Relaxed structures: TaRhAu

Superlattices of TaRhAu and TaRhCu were built with (001) interfaces. Each has n planes of Au and then n of Cu, and n was varied. Each stands free: its atoms and lattice relaxed, so the two kinds of layer share one in-plane lattice. The two pure crystals are given unstrained, in the same structure.

Ta2Rh2CuAu (P4mm), 1 + 1 superlattice, relaxed in PBEsol (VASP):
{"group": "P4mm", "cell": {"a": 3.304, "c": 8.367}, "sites": [["Au", "1b", 0.5, 0.5, 0.8233], ["Cu", "1a", 0, 0, 0.3194], ["Rh", "1a", 0, 0, 0.6324], ["Rh", "1b", 0.5, 0.5, 0.1612], ["Ta", "1a", 0, 0, 0.0047], ["Ta", "1b", 0.5, 0.5, 0.4866]]}

Ta2Rh2CuAu (P4mm), 2 + 2 superlattice, relaxed in r2SCAN (VASP):
{"group": "P4mm", "cell": {"a": 3.324, "c": 16.851}, "sites": [["Au", "1a", 0, 0, 0.657], ["Au", "1b", 0.5, 0.5, 0.9167], ["Cu", "1a", 0, 0, 0.1646], ["Cu", "1b", 0.5, 0.5, 0.405], ["Rh", "1a", 0, 0, 0.323], ["Rh", "1a", 0, 0, 0.823], ["Rh", "1b", 0.5, 0.5, 0.0858], ["Rh", "1b", 0.5, 0.5, 0.56], ["Ta", "1a", 0, 0, 0.007], ["Ta", "1a", 0, 0, 0.4885], ["Ta", "1b", 0.5, 0.5, 0.2473], ["Ta", "1b", 0.5, 0.5, 0.7495]]}

Ta2Rh2CuAu (P4mm), 2 + 2 superlattice, relaxed in PBEsol (VASP):
{"group": "P4mm", "cell": {"a": 3.306, "c": 16.717}, "sites": [["Au", "1a", 0, 0, 0.657], ["Au", "1b", 0.5, 0.5, 0.916], ["Cu", "1a", 0, 0, 0.1643], ["Cu", "1b", 0.5, 0.5, 0.4054], ["Rh", "1a", 0, 0, 0.3232], ["Rh", "1a", 0, 0, 0.8235], ["Rh", "1b", 0.5, 0.5, 0.0854], ["Rh", "1b", 0.5, 0.5, 0.5612], ["Ta", "1a", 0, 0, 0.0062], ["Ta", "1a", 0, 0, 0.4889], ["Ta", "1b", 0.5, 0.5, 0.2473], ["Ta", "1b", 0.5, 0.5, 0.7491]]}

TaRhCu (I4mm), relaxed in PBEsol (VASP):
{"group": "I4mm", "cell": {"a": 3.256, "c": 8.14}, "sites": [["Cu", "2a", 0, 0, 0.3208], ["Rh", "2a", 0, 0, 0.6513], ["Ta", "2a", 0, 0, 0.9918]]}
